Relaxed structures: LuNbO4

Films of LuNbO4 with (110) faces were cut to different thicknesses. Each has the bulk's composition, and bare surfaces. Indices refer to the conventional cell of the ordered crystal (I41/amd). The in-plane lattice was held at the bulk's, and all atoms relaxed.

The (110) surface of LuNbO4 (I41/amd), 5.0 Å film, relaxed in PBEsol (VASP):
12
Lattice="6.0182 -0.0004 0 -2.4423 5.5004 0 0 0 17.4889" pbc="T T F"
O 3.228 1.594 6.458
O 0.348 3.906 6.458
Nb 3.009 0 7.343
Lu -1.221 2.75 7.608
O 4.558 0.344 8.365
O -0.982 5.156 8.365
O 0.24 2.406 9.124
O 3.336 3.094 9.124
Lu 0 0 9.881
Nb 1.788 2.75 10.146
O 1.569 1.156 11.031
O 2.007 4.344 11.031

The (110) surface of LuNbO4 (I41/amd), 7.6 Å film, relaxed in PBEsol (VASP):
18
Lattice="6.0182 -0.0004 0 -2.4423 5.5004 0 0 0 20.0116" pbc="T T F"
O 3.282 1.613 6.475
O 0.294 3.887 6.475
Nb 3.009 0 7.348
Lu -1.221 2.75 7.581
O 4.509 0.251 8.423
O -0.933 5.249 8.423
O 0.29 2.282 9.038
O 3.286 3.218 9.038
Lu 0 0 10.006
Nb 1.788 2.75 10.006
O 1.968 1.19 10.974
O 1.608 4.309 10.974
O 5.176 1.277 11.589
O -1.6 4.223 11.589
Lu 3.009 0 12.431
Nb -1.221 2.75 12.663
O 3.433 1.845 13.537
O 0.143 3.655 13.537

The (110) surface of LuNbO4 (I41/amd), 10.1 Å film, relaxed in PBEsol (VASP):
24
Lattice="6.0182 -0.0004 0 -2.4423 5.5004 0 0 0 22.5344" pbc="T T F"
O 3.298 1.618 6.478
O 0.278 3.882 6.478
Nb 3.009 0 7.341
Lu -1.221 2.75 7.591
O 4.504 0.202 8.421
O -0.928 5.298 8.421
O 0.251 2.259 9.068
O 3.324 3.241 9.068
Lu 0 0 9.992
Nb 1.788 2.75 9.995
O 1.95 1.242 11.019
O 1.626 4.258 11.019
O 4.959 1.242 11.516
O -1.384 4.258 11.516
Lu 3.009 0 12.543
Nb -1.221 2.75 12.54
O 3.261 2.259 13.466
O 0.315 3.241 13.466
O 1.495 0.202 14.113
O 2.081 5.298 14.113
Lu 1.788 2.75 14.943
Nb 0 0 15.194
O 0.288 1.618 16.056
O 3.287 3.882 16.056
